Relaxed structures: Cd2Hg2SeTe3

In Cd2Hg2SeTe3, a fraction x of the Cd atoms was replaced by Zn. Every composition used one cell of 8 atoms with 2 of these sites, and the atoms and the lattice relaxed.

Cd2Hg2SeTe3 (Pmm2), relaxed in LDA (our DFT code):
{"group": "Pmm2", "cell": {"a": 4.481, "b": 8.972, "c": 6.297}, "sites": [["Cd", "1a", 0, 0, 0.9725], ["Cd", "1b", 0, 0.5, 0.011], ["Hg", "2h", 0.5, 0.2408, 0.5081], ["Se", "1c", 0.5, 0, 0.7519], ["Te", "1d", 0.5, 0.5, 0.7525], ["Te", "2g", 0, 0.2418, 0.2479]]}

Cd2Hg2SeTe3 (Pmm2), relaxed in N12 (VASP):
{"group": "Pmm2", "cell": {"a": 4.562, "b": 9.139, "c": 6.424}, "sites": [["Cd", "1a", 0, 0, 0.9746], ["Cd", "1b", 0, 0.5, 0.0098], ["Hg", "2h", 0.5, 0.2409, 0.5076], ["Se", "1c", 0.5, 0, 0.7527], ["Te", "1d", 0.5, 0.5, 0.7527], ["Te", "2g", 0, 0.2425, 0.2475]]}

Cd2Hg2SeTe3 (Pmm2), relaxed in PBE0 (our DFT code):
{"group": "Pmm2", "cell": {"a": 4.571, "b": 9.136, "c": 6.444}, "sites": [["Cd", "1a", 0, 0, 0.9734], ["Cd", "1b", 0, 0.5, 0.0099], ["Hg", "2h", 0.5, 0.2408, 0.5072], ["Se", "1c", 0.5, 0, 0.7513], ["Te", "1d", 0.5, 0.5, 0.7516], ["Te", "2g", 0, 0.2421, 0.2497]]}

Cd2Hg2SeTe3 (Pmm2), relaxed in rev-vdW-DF2 (CP2K):
{"group": "Pmm2", "cell": {"a": 4.631, "b": 9.283, "c": 6.513}, "sites": [["Cd", "1a", 0, 0, 0.9721], ["Cd", "1b", 0, 0.5, 0.011], ["Hg", "2h", 0.5, 0.2397, 0.5087], ["Se", "1c", 0.5, 0, 0.7527], ["Te", "1d", 0.5, 0.5, 0.7519], ["Te", "2g", 0, 0.2417, 0.2474]]}

ZnCdHg2SeTe3 (Pmm2), relaxed in PBEsol (GPAW):
{"group": "Pmm2", "cell": {"a": 4.43, "b": 8.963, "c": 6.256}, "sites": [["Cd", "1b", 0, 0.5, 0.0098], ["Hg", "2h", 0.5, 0.2309, 0.5095], ["Se", "1c", 0.5, 0, 0.7812], ["Te", "1d", 0.5, 0.5, 0.7412], ["Te", "2g", 0, 0.232, 0.2351], ["Zn", "1a", 0, 0, 0.9786]]}

ZnCdHg2SeTe3 (Pmm2), relaxed in r2SCAN (our DFT code):
{"group": "Pmm2", "cell": {"a": 4.477, "b": 9.055, "c": 6.3}, "sites": [["Cd", "1b", 0, 0.5, 0.0082], ["Hg", "2h", 0.5, 0.2292, 0.5096], ["Se", "1c", 0.5, 0, 0.7825], ["Te", "1d", 0.5, 0.5, 0.7388], ["Te", "2g", 0, 0.2316, 0.2357], ["Zn", "1a", 0, 0, 0.9799]]}

ZnCdHg2SeTe3 (Pmm2), relaxed in LDA (our DFT code):
{"group": "Pmm2", "cell": {"a": 4.381, "b": 8.868, "c": 6.177}, "sites": [["Cd", "1b", 0, 0.5, 0.0103], ["Hg", "2h", 0.5, 0.2302, 0.51], ["Se", "1c", 0.5, 0, 0.7812], ["Te", "1d", 0.5, 0.5, 0.7401], ["Te", "2g", 0, 0.2315, 0.2354], ["Zn", "1a", 0, 0, 0.9776]]}

ZnCdHg2SeTe3 (Pmm2), relaxed in N12 (VASP):
{"group": "Pmm2", "cell": {"a": 4.461, "b": 9.021, "c": 6.306}, "sites": [["Cd", "1b", 0, 0.5, 0.0087], ["Hg", "2h", 0.5, 0.2308, 0.5092], ["Se", "1c", 0.5, 0, 0.7811], ["Te", "1d", 0.5, 0.5, 0.7412], ["Te", "2g", 0, 0.232, 0.2354], ["Zn", "1a", 0, 0, 0.9798]]}

ZnCdHg2SeTe3 (Pmm2), relaxed in PBE0 (our DFT code):
{"group": "Pmm2", "cell": {"a": 4.474, "b": 9.034, "c": 6.322}, "sites": [["Cd", "1b", 0, 0.5, 0.0088], ["Hg", "2h", 0.5, 0.2309, 0.5089], ["Se", "1c", 0.5, 0, 0.7781], ["Te", "1d", 0.5, 0.5, 0.7403], ["Te", "2g", 0, 0.2321, 0.2379], ["Zn", "1a", 0, 0, 0.9791]]}

ZnCdHg2SeTe3 (Pmm2), relaxed in rev-vdW-DF2 (CP2K):
{"group": "Pmm2", "cell": {"a": 4.525, "b": 9.189, "c": 6.376}, "sites": [["Cd", "1b", 0, 0.5, 0.0063], ["Hg", "2h", 0.5, 0.227, 0.511], ["Se", "1c", 0.5, 0, 0.7847], ["Te", "1d", 0.5, 0.5, 0.7361], ["Te", "2g", 0, 0.2322, 0.2347], ["Zn", "1a", 0, 0, 0.9816]]}

Zn2Hg2SeTe3 (Pmm2), relaxed in HSE06 (our DFT code):
{"group": "Pmm2", "cell": {"a": 4.408, "b": 8.846, "c": 6.257}, "sites": [["Hg", "2h", 0.5, 0.24, 0.5082], ["Se", "1c", 0.5, 0, 0.7717], ["Te", "1d", 0.5, 0.5, 0.7694], ["Te", "2g", 0, 0.2433, 0.2291], ["Zn", "1a", 0, 0, 0.9762], ["Zn", "1b", 0, 0.5, 0.0081]]}

Zn2Hg2SeTe3 (Pmm2), relaxed in PBEsol (GPAW):
{"group": "Pmm2", "cell": {"a": 4.353, "b": 8.76, "c": 6.206}, "sites": [["Hg", "2h", 0.5, 0.2403, 0.5086], ["Se", "1c", 0.5, 0, 0.7741], ["Te", "1d", 0.5, 0.5, 0.7713], ["Te", "2g", 0, 0.2433, 0.2261], ["Zn", "1a", 0, 0, 0.9763], ["Zn", "1b", 0, 0.5, 0.0088]]}

Zn2Hg2SeTe3 (Pmm2), relaxed in r2SCAN (our DFT code):
{"group": "Pmm2", "cell": {"a": 4.391, "b": 8.82, "c": 6.258}, "sites": [["Hg", "2h", 0.5, 0.2398, 0.5085], ["Se", "1c", 0.5, 0, 0.7746], ["Te", "1d", 0.5, 0.5, 0.7712], ["Te", "2g", 0, 0.2432, 0.2265], ["Zn", "1a", 0, 0, 0.9761], ["Zn", "1b", 0, 0.5, 0.0082]]}

Zn2Hg2SeTe3 (Pmm2), relaxed in LDA (our DFT code):
{"group": "Pmm2", "cell": {"a": 4.304, "b": 8.665, "c": 6.128}, "sites": [["Hg", "2h", 0.5, 0.2397, 0.5091], ["Se", "1c", 0.5, 0, 0.7739], ["Te", "1d", 0.5, 0.5, 0.7709], ["Te", "2g", 0, 0.2431, 0.2262], ["Zn", "1a", 0, 0, 0.9755], ["Zn", "1b", 0, 0.5, 0.0091]]}

Zn2Hg2SeTe3 (Pmm2), relaxed in N12 (VASP):
{"group": "Pmm2", "cell": {"a": 4.379, "b": 8.812, "c": 6.249}, "sites": [["Hg", "2h", 0.5, 0.2405, 0.5085], ["Se", "1c", 0.5, 0, 0.7739], ["Te", "1d", 0.5, 0.5, 0.772], ["Te", "2g", 0, 0.2435, 0.226], ["Zn", "1a", 0, 0, 0.9765], ["Zn", "1b", 0, 0.5, 0.0086]]}
